RuPd2Cu (P4/mmm)

This crystal was derived from RuPt2Cu (P4/mmm; itself made from Pt2CuAl by substitution) by replacing Pt by Pd.

PBEsol: plane-wave DFT (VASP), gave the structure
MACE-MPA-0: machine-learned potential, relaxed for itself

Computing times, on virtual CPUs of a shared server
Method | k-points | One run
PBEsol (VASP) | 9×9×10 | 2.1 min on 1 CPU
MACE-MPA-0 | n/a | under 1 s on 1 CPU
One run is the wall time to compute the 4-atom cell from scratch, at fixed geometry with those k-points, plus any analysis of its bands, orbitals and charges, which differs between methods.

The plasma energy is the unscreened one, from the bands' slopes on the Fermi surface, which was sampled on a fine grid of its own, and not on the k-mesh. It is not the plasmon's energy, which is shifted by transitions between bands. Among metals that have been measured, Drude fits to optical data mostly come within 10% of such values for simple and noble metals. They are up to about 40% lower for transition metals and their compounds, and lower still for strongly correlated ones. The mean over directions is a root mean square. Bulk RuPd2Cu was computed with parallel spins. At its relaxed geometry under PBEsol, the lower of two antiparallel starts ends within 15 meV per magnetic atom, so the true order is left open.

The crystal is tetragonal (P4/mmm). Its primitive cell in extended XYZ format, in Å:
4
Lattice="3.8061 0 0 0 3.8061 0 0 0 3.7513" pbc="T T T"
Cu 1.903 1.903 0
Ru 0 0 0
Pd 0 1.903 1.876
Pd 1.903 0 1.876

Method | Formation energy (eV/atom) | Spin moment per atom (μB) | Volume per atom (Å³) | Drude plasma energy (mean over directions), in eV
PBEsol | 0.260 | 0.28 | 13.59 | 6.01
MACE-MPA-0 | 0.212 | n/a | 14.13 | n/a

It has no band gap in PBEsol, and the states at the Fermi level are mainly Ru d and Pd d. Local-orbital vdW-DF-C09 in the program SIESTA disagrees on the spin moment per atom, giving 0.00 μB. r2SCAN in the program GPAW has no result, as it didn't converge within the allowed steps.

At 0 K, PBEsol finds no imaginary vibration at the zone centre. In PBEsol it is unstable against its elements.